Relaxed structures: Hf2Pd

In Hf2Pd, every Hf atom was replaced by Ti or Co. Each began in the structure of Hf2Pd, and the atoms and the lattice relaxed within its symmetry.

Hf2Pd (I4/mmm), relaxed in PBE (VASP):
{"group": "I4/mmm", "cell": {"a": 3.291, "c": 10.808}, "sites": [["Hf", "4e", 0, 0, 0.3419], ["Pd", "2a", 0, 0, 0]]}

Hf2Pd (I4/mmm), relaxed in LDA (Quantum ESPRESSO):
{"group": "I4/mmm", "cell": {"a": 3.232, "c": 10.49}, "sites": [["Hf", "4e", 0, 0, 0.3422], ["Pd", "2a", 0, 0, 0]]}

Hf2Pd (I4/mmm), relaxed in r2SCAN+rVV10 (VASP):
{"group": "I4/mmm", "cell": {"a": 3.263, "c": 10.711}, "sites": [["Hf", "4e", 0, 0, 0.3421], ["Pd", "2a", 0, 0, 0]]}

Ti2Pd (I4/mmm), relaxed in PBE (VASP):
{"group": "I4/mmm", "cell": {"a": 3.121, "c": 9.95}, "sites": [["Pd", "2a", 0, 0, 0], ["Ti", "4e", 0, 0, 0.3357]]}

Co2Pd (I4/mmm), spin-polarized, relaxed in PBE (VASP):
{"group": "I4/mmm", "cell": {"a": 2.644, "c": 10.703}, "sites": [["Co", "4e", 0, 0, 0.3217], ["Pd", "2a", 0, 0, 0]]}

Co2Pd (I4/mmm), spin-polarized, relaxed in LDA (Quantum ESPRESSO):
{"group": "I4/mmm", "cell": {"a": 2.579, "c": 10.428}, "sites": [["Co", "4e", 0, 0, 0.3217], ["Pd", "2a", 0, 0, 0]]}

Co2Pd (I4/mmm), spin-polarized, relaxed in r2SCAN+rVV10 (VASP):
{"group": "I4/mmm", "cell": {"a": 2.609, "c": 10.785}, "sites": [["Co", "4e", 0, 0, 0.3241], ["Pd", "2a", 0, 0, 0]]}

Ti2Pd (I4/mmm), held on the lattice of Hf2Pd, relaxed in PBE (VASP):
{"group": "I4/mmm", "cell": {"a": 3.291, "c": 10.808}, "sites": [["Pd", "2a", 0, 0, 0], ["Ti", "4e", 0, 0, 0.3366]]}

Ti2Pd (I4/mmm), held on the lattice of Hf2Pd, relaxed in LDA (Quantum ESPRESSO):
{"group": "I4/mmm", "cell": {"a": 3.233, "c": 10.485}, "sites": [["Pd", "2a", 0, 0, 0], ["Ti", "4e", 0, 0, 0.3376]]}

Ti2Pd (I4/mmm), held on the lattice of Hf2Pd, relaxed in r2SCAN+rVV10 (VASP):
{"group": "I4/mmm", "cell": {"a": 3.264, "c": 10.707}, "sites": [["Pd", "2a", 0, 0, 0], ["Ti", "4e", 0, 0, 0.3372]]}
